Computed properties of ZrTiN2O (C2/m)

This crystal was built from Hf2N2O (C2/m) by replacing Hf by Ti, then replacing 50% of the Ti by Zr in an ordered pattern.

How was it computed?
We optimised the atoms and lattice with plane-wave HSE06 in our DFT code, keeping the symmetry. For comparison we relaxed it with r2SCAN (our DFT code) and the machine-learned potential MACE-MPA-0.

Computing times, on virtual CPUs of a shared Intel Xeon server
Method | k-points | One run
HSE06 (our DFT code) | 4×4×3 | 1.8 min on 1 CPU
r2SCAN (our DFT code) | 7×7×5 | 75 s on 1 CPU
MS-B86bl (VASP) | 7×7×5 | not given
r2SCAN+rVV10 (our DFT code) | 7×7×5 | 79 s on 1 CPU
r2SCANh (our DFT code) | 4×4×3 | 2.3 min on 1 CPU
MACE-MPA-0 | n/a | under 1 s on 1 CPU
One run is the wall time to compute the 10-atom cell from scratch, at fixed geometry with those k-points, plus any analysis of its bands, orbitals and charges, which differs between methods. Semilocal runs correct the energies, forces and stresses of HSE06 (our DFT code) and r2SCANh (our DFT code) for a coarse k-mesh, and a single run's time leaves them out.

The HSE06 k-mesh is coarse, which can put its gap about 0.05 eV off.

Where are the atoms?
The crystal is monoclinic (C2/m). Its primitive cell in POSCAR format:
ZrTiN2O
1.0
4.8151 -2.0651 -0.0501
4.8151 2.0651 -0.0501
-2.7328 0 6.0899
N O Zr Ti
4 2 2 2
Direct
0.1665 0.1665 0.0551
0.8335 0.8335 0.9449
0.4754 0.4754 0.7891
0.5246 0.5246 0.2109
0.1486 0.1486 0.6255
0.8514 0.8514 0.3745
0.0369 0.0369 0.2894
0.9631 0.9631 0.7106
0.3315 0.3315 0.9334
0.6685 0.6685 0.0666

What is known of its stability?
At 0 K, HSE06 finds no imaginary vibration at the zone centre.

What does the calculation predict?
Property | Method and value
Band gap (eV) | HSE06 gives 1.56, r2SCAN gives 0.90
Formation energy (eV/atom) | HSE06 gives −2.155, r2SCAN gives −2.264, MACE-MPA-0 gives −2.045
Volume per atom (Å³) | HSE06 gives 12.05, r2SCAN gives 12.18, MACE-MPA-0 gives 12.53
Bulk modulus (GPa) | MACE-MPA-0 gives 164
Harmonic-mean hole mass (m_e) | r2SCAN gives 0.35
Shear modulus (GPa) | MACE-MPA-0 gives 79

In HSE06 the gap is indirect.